Tetragonal SrPt2As2 from first principles

This crystal was derived from BaPt2As2 (I4/mmm) by replacing Ba by Sr.

r2SCAN: meta-GGA DFT (our DFT code), gave the structure
PBEsol: plane-wave DFT (our DFT code), relaxed for itself

Computing times, on virtual CPUs of a shared AMD EPYC server
Method | k-points | One run
r2SCAN (our DFT code) | 12×12×12 | 52 s on 1 CPU
PBEsol (our DFT code) | 12×12×12 | 58 s on 1 CPU
SCAN+rVV10 (VASP) | 12×12×12 | not given
revTPSS (VASP) | 12×12×12 | not given
One run is the wall time to compute the 5-atom cell from scratch, at fixed geometry with those k-points, plus any analysis of its bands, orbitals and charges, which differs between methods.

The plasma energy is the unscreened one, from the bands' slopes on the Fermi surface, which was sampled on a fine grid of its own, and not on the k-mesh. It is not the plasmon's energy, which is shifted by transitions between bands. Among metals that have been measured, Drude fits to optical data mostly come within 10% of such values for simple and noble metals. They are up to about 40% lower for transition metals and their compounds, and lower still for strongly correlated ones. The mean over directions is a root mean square. Spin-orbit coupling can matter with Pt: in tests on metals with 5d elements, it lowered the plasma energy by 5% typically and 17% at most. The resistivity is only the part that phonons cause in a perfect, ordered crystal, by the Boltzmann equation with harmonic phonons and no thermal expansion. In tests, half of 74 compounds measured 1.1 to 2 times r2SCAN's value, or 1.2 to 2.1 times PBEsol's, in part from their defects. A quarter measured more, carbides often several times as much, and a few about a third less than was computed. Spin-orbit coupling is left out, and can matter with Pt: in tests with Ta, W, Re, Ir and Pt, leaving it out put the resistivity 4 to 36% low. The mean over directions is the inverse of the mean conductivity, and is near a polycrystal's value.

data_SrPt2As2
_symmetry_space_group_name_H-M 'I4/mmm'
_symmetry_Int_Tables_number 139
_cell_length_a 4.669
_cell_length_b 4.669
_cell_length_c 9.473
_cell_angle_alpha 90
_cell_angle_beta 90
_cell_angle_gamma 90
loop_
_atom_site_label
_atom_site_fract_x
_atom_site_fract_y
_atom_site_fract_z
As1 0 0.5 0.25
Sr1 0 0 0
Pt1 0 0 0.3522

Method | Formation energy (eV/atom) | Volume per atom (Å³) | Resistivity from phonons at 300 K (mean over directions), in μΩ cm | Drude plasma energy (mean over directions), in eV
r2SCAN | −0.815 | 20.65 | 28.0 | 4.78
PBEsol | −0.740 | 20.10 | 25.4 | 4.77

It has no band gap in r2SCAN, and the states at the Fermi level are mainly As p and Pt d.

A sample of this composition has been made, with a cell that fits Pmmn (Imre et al., 2007).

At 0 K, r2SCAN finds no imaginary vibration in a supercell of 320 atoms.